Relaxed structures: ZrScCu2Si2

In ZrScCu2Si2, every Zr atom was replaced by Ti or Hf. Each began in the structure of ZrScCu2Si2, and the atoms and the lattice relaxed within its symmetry.

ZrScCu2Si2 (P21/m), relaxed in r2SCAN (VASP):
{"group": "P2_1/m", "cell": {"a": 6.521, "b": 3.958, "c": 7.207, "beta": 90.2}, "sites": [["Cu", "2e", 0.1665, 0.25, 0.5723], ["Cu", "2e", 0.3312, 0.75, 0.076], ["Sc", "2e", 0.4914, 0.75, 0.701], ["Si", "2e", 0.2249, 0.75, 0.3982], ["Si", "2e", 0.2765, 0.25, 0.9014], ["Zr", "2e", 0.0067, 0.25, 0.1974]]}

ZrScCu2Si2 (P21/m), relaxed in PBEsol (VASP):
{"group": "P2_1/m", "cell": {"a": 6.456, "b": 3.941, "c": 7.164, "beta": 90.04}, "sites": [["Cu", "2e", 0.1693, 0.25, 0.5729], ["Cu", "2e", 0.3314, 0.75, 0.0756], ["Sc", "2e", 0.4915, 0.75, 0.7], ["Si", "2e", 0.2238, 0.75, 0.3979], ["Si", "2e", 0.2772, 0.25, 0.9008], ["Zr", "2e", 0.0064, 0.25, 0.1979]]}

ScTiCu2Si2 (P21/m), relaxed in PBEsol (VASP):
{"group": "P2_1/m", "cell": {"a": 6.311, "b": 3.823, "c": 7.118, "beta": 91.04}, "sites": [["Cu", "2e", 0.1505, 0.25, 0.5659], ["Cu", "2e", 0.3364, 0.75, 0.0687], ["Sc", "2e", 0.4839, 0.75, 0.6946], ["Si", "2e", 0.2233, 0.75, 0.383], ["Si", "2e", 0.2604, 0.25, 0.8941], ["Ti", "2e", 0.0138, 0.25, 0.186]]}

HfScCu2Si2 (P21/m), relaxed in PBEsol (VASP):
{"group": "P2_1/m", "cell": {"a": 6.418, "b": 3.912, "c": 7.165, "beta": 90.25}, "sites": [["Cu", "2e", 0.1623, 0.25, 0.5716], ["Cu", "2e", 0.3308, 0.75, 0.0745], ["Hf", "2e", 0.0086, 0.25, 0.1948], ["Sc", "2e", 0.4901, 0.75, 0.6984], ["Si", "2e", 0.225, 0.75, 0.3955], ["Si", "2e", 0.2744, 0.25, 0.8986]]}

ScTiCu2Si2 (P21/m), held on the lattice of ZrScCu2Si2, relaxed in r2SCAN (VASP):
{"group": "P2_1/m", "cell": {"a": 6.522, "b": 3.959, "c": 7.206, "beta": 90.2}, "sites": [["Cu", "2e", 0.1504, 0.25, 0.5682], ["Cu", "2e", 0.3279, 0.75, 0.0706], ["Sc", "2e", 0.4877, 0.75, 0.7003], ["Si", "2e", 0.222, 0.75, 0.3888], ["Si", "2e", 0.2588, 0.25, 0.8989], ["Ti", "2e", 0.0107, 0.25, 0.1909]]}

ScTiCu2Si2 (P21/m), held on the lattice of ZrScCu2Si2, relaxed in PBEsol (VASP):
{"group": "P2_1/m", "cell": {"a": 6.457, "b": 3.94, "c": 7.165, "beta": 90.04}, "sites": [["Cu", "2e", 0.1537, 0.25, 0.5687], ["Cu", "2e", 0.3303, 0.75, 0.0698], ["Sc", "2e", 0.4875, 0.75, 0.6987], ["Si", "2e", 0.2212, 0.75, 0.3882], ["Si", "2e", 0.2593, 0.25, 0.8983], ["Ti", "2e", 0.0102, 0.25, 0.1917]]}
